Sr2CaMn2O7 (Cmcm)

The starting structure is that of Ca3Mn2O7 (Cmcm), with the Ca on one of its sites replaced by Sr.

VASP relaxed the atoms and the lattice in PBE+U, with PBE PAW potentials (O, Ca_pv, Mn_pv, Sr_sv), a 520 eV cutoff, Gaussian smearing of 0.05 eV, U = 3.9 eV on Mn d and 4×4×4 k-points along the computed cell's own vectors. r2SCAN was run once at that geometry, with no U, from the same starting spins. The spins are collinear and spin–orbit coupling is left out, so no moment has an orbital part. An atom's moment is the part within a sphere round it, so the atoms' moments needn't add up to the cell's. In a test, such moments on V to Ni lay typically 0.2 to 0.4 μB from measured ordered moments. In a test, a search of spin orders like the one below ended with antiparallel spins for three in four known antiferromagnets, and with parallel ones for seven in eight ferromagnets.

Computing times, on virtual CPUs of a shared server
Method | k-points | Work | Runs | Total CPU time
PBE+U (VASP) | 4×4×4 | 1 cell of 24 atoms, relaxed | 6 | 5.3 h
r2SCAN (VASP) | 4×4×4 | 1 cell of 24 atoms, fixed geometry | 1 | 2 h
A total includes any relaxation, mostly from another method's geometry, and further runs for band edges, spin states, other properties or references, whose cells and meshes can differ.

The PBE+U formation energy is against the pure elements, each relaxed by the same method but with no U on Mn. It includes the fitted corrections of Wang et al. (2021) that the Materials Project uses: −0.687 eV for each O and −1.668 eV for each Mn. In a test on known compounds, such values lay typically 0.05 eV per atom from measured enthalpies, and over 0.18 in one case of ten. It doesn't show whether the crystal is stable against other compounds.

The crystal is orthorhombic (Cmcm). Its 24-atom cell in extended XYZ format, in Å:
24
Lattice="10.0406 -2.7151 0 10.0406 2.7151 0 0 0 5.3917" pbc="T T T"
O 13.871 -1.205 4.044
O 6.21 -1.205 4.044
O 6.21 1.205 1.348
O 13.871 1.205 1.348
O 11.701 0 2.696
O 8.38 0 0
O 8.38 0 2.696
O 11.701 0 0
O 2.056 0 2.696
O 18.025 0 0
O 10.041 1.687 1.348
O 10.041 -1.687 4.044
O 2.056 0 0
O 18.025 0 2.696
Ca 10.041 -1.358 1.348
Ca 10.041 1.358 4.044
Mn 11.935 1.366 1.348
Mn 8.146 1.366 1.348
Mn 8.146 -1.366 4.044
Mn 11.935 -1.366 4.044
Sr 6.359 -1.343 1.348
Sr 13.722 -1.343 1.348
Sr 6.359 1.343 4.044
Sr 13.722 1.343 4.044

Spin moments in μB, in the same order of atoms:
PBE+U: 0.03 −0.03 0.03 −0.03 0.00 0.00 0.00 0.00 0.00 0.00 0.00 0.00 0.00 0.00 0.00 0.00 3.00 −3.00 3.00 −3.00 0.00 0.00 0.00 0.00
r2SCAN: 0.00 0.00 0.00 0.00 0.00 0.00 0.00 0.00 0.00 0.00 0.00 0.00 0.00 0.00 0.00 0.00 2.76 −2.76 2.76 −2.76 0.00 0.00 0.00 0.00

Property | Method and value
Net spin moment of the 24-atom cell | PBE+U gives 0.00 μB, r2SCAN gives 0.00 μB
Formation energy | PBE+U gives −2.606 eV/atom
Volume | PBE+U gives 12.25 Å³ per atom

In PBE+U the state given has antiparallel spins that cancel, and a gap at the computed k-points. Its spins started with sizes of 5 μB on Mn. The crystal was first relaxed from a start with parallel spins, and two other patterns of signs were then tried at that geometry. The lower lay 10 meV per atom of Mn below the first state, so it was relaxed in its turn and is the one given. The first had parallel spins, with a net moment of 12.09 μB for this cell. An order that wasn't tried may lie lower. The relaxation kept the symmetry of the atoms and their starting spins. Any distortions of under 0.02 Å were then averaged out.